Orthorhombic CdGeH3F3 from first principles

This crystal was built from CdSnH3F3 (Pmmm; itself made from ScF3 by substitution) by replacing Sn by Ge.

We optimised the atoms and lattice with plane-wave PBEsol in GPAW, keeping the symmetry. For comparison we relaxed it with the machine-learned potential SevenNet-l3i5.

Computing times, on virtual CPUs of a shared server
Method | k-points | One run
PBEsol (GPAW) | 9×10×4 | 2.5 min on 2 CPUs
SevenNet-l3i5 | n/a | under 1 s on 1 CPU
One run is the wall time to compute the 8-atom cell from scratch, at fixed geometry with those k-points, plus any analysis of its bands, orbitals and charges, which differs between methods.

A machine-learned potential finds that this structure, once disturbed, distorts and gains at least 65 meV per atom. The density of states is a broadened average over interpolated bands, and can be 20% or more from the value at the Fermi level itself.

The crystal is orthorhombic (Pmmm). Its primitive cell in POSCAR format:
CdGeH3F3
1.0
3.8309 0 0
0 3.5191 0
0 0 8.5613
H F Cd Ge
3 3 1 1
Direct
0 0.5 0
0.5 0 0.5
0 0.5 0.5
0 0 0.2151
0.5 0 0
0 0 0.7849
0 0 0.5
0 0 0

Property | Method and value
Formation energy (eV/atom) | PBEsol gives −0.932, SevenNet-l3i5 gives −0.895
Volume per atom (Å³) | PBEsol gives 14.43, SevenNet-l3i5 gives 16.09
Density of states at E_F (states/eV per atom) | PBEsol gives 0.10

It has no band gap in PBEsol.

At 0 K, SevenNet-l3i5 finds it unstable, with imaginary vibration at the zone centre (down to 450i cm⁻¹).